CuGaC4P2N2 (Cmm2)

CuGaC4P2N2 was built from CuBC4N4 (P-43m) by replacing B by Ga, then replacing 50% of the N by P in an ordered pattern.

Our DFT code relaxed the cell in r2SCAN, with our DFT code's soft PAW datasets, plane waves to 500 eV, Gaussian smearing of 0.02 eV. That geometry also served for the hybrid HSE06 (our DFT code). A copy was also relaxed with PBEsol (VASP).

Computing times, on virtual CPUs of a shared AMD EPYC server
Method | k-points | One run
r2SCAN (our DFT code) | 5×5×5 | 84 s on 1 CPU
PBEsol (VASP) | 5×5×5 | not given
r2SCAN+D3(BJ)-ATM (our DFT code) | 5×5×5 | 46 s on 1 CPU
HSE06 (our DFT code) | 3×3×3 | 72 s on 1 CPU
DD-r2SCANH (our DFT code) | 3×3×3 | 1.9 min on 1 CPU
One run is the wall time to compute the 10-atom cell from scratch, at fixed geometry with those k-points, plus any analysis of its bands, orbitals and charges, which differs between methods. One run of DD-r2SCANH (our DFT code) leaves out the run for its permittivity.

The formation energy's elemental references include diamond-cubic C and orthorhombic P.

The crystal is orthorhombic (Cmm2). Its primitive cell in POSCAR format:
CuGaC4P2N2
1.0
3.3789 5.3395 0.3239
3.475 -2.4572 4.256
3.3789 -2.9503 -4.4622
Ga C N P Cu
1 4 2 2 1
Direct
0.5 0.5077 0.5
0.3087 0.3064 0.3087
0.3283 0.6748 0.6717
0.6717 0.6748 0.3283
0.6913 0.3064 0.6913
0.1932 0.1992 0.1932
0.8068 0.1992 0.8068
0.1893 0.8048 0.8107
0.8107 0.8048 0.1893
0 0.0217 0

Property | Method and value
Band gap (eV) | r2SCAN gives 3.15, HSE06 gives 4.09, PBEsol gives 2.93
Formation energy (eV/atom) | r2SCAN gives 0.619, PBEsol gives 0.747
Volume per atom (Å³) | r2SCAN gives 23.84, PBEsol gives 23.75
Harmonic-mean electron mass (m_e) | PBEsol gives 1.630

In r2SCAN the gap is direct; the valence edge is mainly C p and Cu d; the conduction edge is mainly P p and C p. The hybrid DD-r2SCANH in our DFT code disagrees on the band gap, giving 5.50 eV. LDA in our DFT code has no result, as its relaxation didn't settle in 14 steps.

At 0 K, r2SCAN finds a vibration that is very soft or unstable, though r2SCAN+D3(BJ)-ATM in our DFT code finds no imaginary vibration at the zone centre. In r2SCAN it is unstable against its elements.